Orthorhombic VMnZn from first principles

VMnZn was modelled from TaMnZn (Ama2; itself made from ScMn2 by substitution) by replacing Ta by V.

VASP relaxed the cell in PBE, with PBE PAW potentials (V_sv, Mn_pv, Zn), a 500 eV cutoff, Gaussian smearing of 0.1 eV. A copy was also relaxed with the machine-learned potential PET-OMat-S, r2SCAN (our DFT code) and RPBE (our DFT code).

Computing times, on virtual CPUs of a shared Intel Xeon (Granite Rapids) server
Method | k-points | One run
PBE (VASP) | 4×7×7 | not given
RPBE (our DFT code) | 4×7×7 | 49 s on 2 CPUs
r2SCAN (our DFT code) | 4×7×7 | 1.9 min on 1 CPU
PET-OMat-S | n/a | under 1 s on 1 CPU
One run is the wall time to compute the 12-atom cell from scratch, at fixed geometry with those k-points, plus any analysis of its bands, orbitals and charges, which differs between methods.

The density of states is a broadened average over interpolated bands, and can be 20% or more from the value at the Fermi level itself. The properties listed below are for a state with no moment on Mn. The formation energy's elemental references include antiferromagnetic fcc Mn.

The crystal is orthorhombic (Ama2). Its primitive cell in extended XYZ format, in Å:
12
Lattice="7.7675 0 0 0 4.2791 2.3624 0 -4.2791 2.3624" pbc="T T T"
Mn 5.826 -1.236 3.624
Mn 1.942 2.807 2.096
Mn 1.942 1.236 3.624
Mn 5.826 -2.807 2.096
Zn 0 0 4.609
Zn 3.884 0 4.609
Zn 5.826 -0.476 1.337
Zn 1.942 0.476 1.337
V 7.232 1.577 2.436
V 3.348 -1.577 2.436
V 0.535 -1.577 2.436
V 4.419 1.577 2.436

Method | Formation energy (eV/atom) | Volume per atom (Å³) | Bulk modulus (GPa) | Density of states within 0.4 eV of E_F (states/eV per atom)
PBE | 0.106 | 13.09 | n/a | 0.91
PET-OMat-S | 0.094 | 13.25 | 119 | n/a
r2SCAN | 0.223 | 12.68 | n/a | 0.75
RPBE | 0.124 | 13.42 | n/a | 0.91

It has no band gap in PBE, and the states at the Fermi level are mainly Mn d and V d.

At 0 K, PET-OMat-S finds it unstable, with imaginary vibration in a supercell of 48 atoms (down to 37i cm⁻¹). In PBE it is unstable against its elements.